Crystal record: Eu3AlP3 (Cmce)

The starting structure is that of Sr3GaP3 (Cmce), with Sr replaced by Eu, and Ga replaced by Al.

Method
VASP relaxed the atoms and the lattice in PBE+U, with PBE PAW potentials (Al, P, Eu), a 520 eV cutoff, Gaussian smearing of 0.1 eV, U = 6 eV on Eu f and 5×5×2 k-points along the computed cell's own vectors. The spins are collinear and spin–orbit coupling is left out, so no moment has an orbital part. An atom's moment is the part within a sphere round it, so the atoms' moments needn't add up to the cell's. In a test, a search of spin orders like the one below ended with antiparallel spins for three in four known antiferromagnets, and with parallel ones for seven in eight ferromagnets.

Computing times, on virtual CPUs of a shared server
Method | k-points | Work | Runs | Total CPU time
PBE+U (VASP) | 5×5×2 | 1 cell of 28 atoms, relaxed | 5 | 90 h
A total includes any relaxation, mostly from another method's geometry, and further runs for band edges, spin states, other properties or references, whose cells and meshes can differ.

The PBE+U formation energy is against the pure elements, each relaxed by the same method, and has no fitted corrections. In a test on known compounds, such values lay typically 0.05 eV per atom from measured enthalpies, and over 0.18 in one case of ten. It doesn't show whether the crystal is stable against other compounds.

Structure
The crystal is orthorhombic (Cmce). Its 28-atom cell in extended XYZ format, in Å:
28
Lattice="9.267 -3.2019 0 9.267 3.2019 0 0 0 12.3114" pbc="T T T"
Al 1.565 0 0
Al 7.702 0 6.156
Al 16.969 0 0
Al 10.832 0 6.156
P 9.267 -1.853 1.242
P 9.267 -1.349 7.397
P 9.267 1.853 11.07
P 9.267 1.349 4.914
P 6.331 1.896 1.475
P 12.203 1.306 7.631
P 6.331 -1.896 10.836
P 12.203 -1.306 4.68
P 12.203 -1.896 10.836
P 6.331 -1.306 4.68
P 12.203 1.896 1.475
P 6.331 1.306 7.631
Eu 9.267 -2.118 4.28
Eu 9.267 -1.084 10.435
Eu 9.267 2.118 8.032
Eu 9.267 1.084 1.876
Eu 12.551 -1.186 1.621
Eu 5.983 -2.016 7.777
Eu 12.551 1.186 10.69
Eu 5.983 2.016 4.535
Eu 5.983 1.186 10.69
Eu 12.551 2.016 4.535
Eu 5.983 -1.186 1.621
Eu 12.551 -2.016 7.777

Spin moments in μB, in the same order of atoms:
PBE+U: 0.00 0.00 0.00 0.00 −0.04 −0.04 −0.04 −0.04 −0.06 −0.06 −0.06 −0.06 −0.06 −0.06 −0.06 −0.06 6.72 6.72 6.72 6.72 6.73 6.73 6.73 6.73 6.73 6.73 6.73 6.73

Results
Net spin moment of the 28-atom cell: PBE+U gives 84.00 μB
Formation energy: PBE+U gives −1.075 eV/atom
Volume: PBE+U gives 26.09 Å³ per atom

In PBE+U the state given has parallel spins, and a gap at the computed k-points. Its spins started with sizes of 7 μB on Eu. The crystal was first relaxed from a start with parallel spins, and two other patterns of signs were then tried at that geometry. The first state is the one given. The nearest other had antiparallel spins that don't cancel, with a net moment of 70.00 μB for this cell, and lay within 1 meV per atom of Eu of it, above or below. So small a difference leaves the true order open. The relaxation kept the symmetry of the atoms and their starting spins. Any distortions of under 0.02 Å were then averaged out.